Relaxed structures: TiNbRu2

Biaxial strain was applied to TiNbRu2 in the (001) plane. Positive strain is tensile. Indices refer to the conventional cell of the ordered crystal (Pmma). On the cubic axes of the simpler crystal in which Ti and Nb aren't told apart, (001) is of the type {110}. The atoms and the rest of the lattice relaxed, so that the only stress is the imposed one.

TiNbRu2 (Pmma), -2% biaxial strain in the (001) plane, relaxed in PBE (VASP):
{"group": "Pmma", "cell": {"a": 4.334, "b": 3.018, "c": 9.162}, "sites": [["Nb", "2e", 0.25, 0, 0.8796], ["Ru", "2f", 0.25, 0.5, 0.1476], ["Ru", "2f", 0.25, 0.5, 0.6198], ["Ti", "2e", 0.25, 0, 0.3809]]}

TiNbRu2 (Pmma), -1% biaxial strain in the (001) plane, relaxed in PBE (VASP):
{"group": "Pmma", "cell": {"a": 4.379, "b": 3.049, "c": 9.066}, "sites": [["Nb", "2e", 0.25, 0, 0.8788], ["Ru", "2f", 0.25, 0.5, 0.1457], ["Ru", "2f", 0.25, 0.5, 0.6199], ["Ti", "2e", 0.25, 0, 0.3804]]}

TiNbRu2 (Pmma), +1% biaxial strain in the (001) plane, relaxed in PBE (VASP):
{"group": "Pmma", "cell": {"a": 4.467, "b": 3.11, "c": 8.883}, "sites": [["Nb", "2e", 0.25, 0, 0.8776], ["Ru", "2f", 0.25, 0.5, 0.1425], ["Ru", "2f", 0.25, 0.5, 0.6204], ["Ti", "2e", 0.25, 0, 0.3796]]}

TiNbRu2 (Pmma), +2% biaxial strain in the (001) plane, relaxed in PBE (VASP):
{"group": "Pmma", "cell": {"a": 4.511, "b": 3.141, "c": 8.793}, "sites": [["Nb", "2e", 0.25, 0, 0.8771], ["Ru", "2f", 0.25, 0.5, 0.1407], ["Ru", "2f", 0.25, 0.5, 0.6207], ["Ti", "2e", 0.25, 0, 0.3792]]}

TiNbRu2 (Pmma), +2% biaxial strain in the (001) plane, other dimensions held, relaxed in PBE (VASP):
{"group": "Pmma", "cell": {"a": 4.511, "b": 3.141, "c": 8.973}, "sites": [["Nb", "2e", 0.25, 0, 0.8773], ["Ru", "2f", 0.25, 0.5, 0.1425], ["Ru", "2f", 0.25, 0.5, 0.6206], ["Ti", "2e", 0.25, 0, 0.3795]]}
